Relaxed structures: InGaAs2

The crystal structure of InGaAs2 was changed from P3m1 to R3m or P-4m2. The composition was held, and the atoms and the lattice relaxed within each structure's symmetry.

InGaAs2 (P3m1), relaxed in r2SCAN (VASP):
{"group": "P3m1", "cell": {"a": 4.151, "c": 6.863}, "sites": [["As", "1a", 0, 0, 0.8591], ["As", "1c", "2/3", "1/3", 0.3883], ["Ga", "1a", 0, 0, 0.501], ["In", "1c", "2/3", "1/3", 0.0026]]}
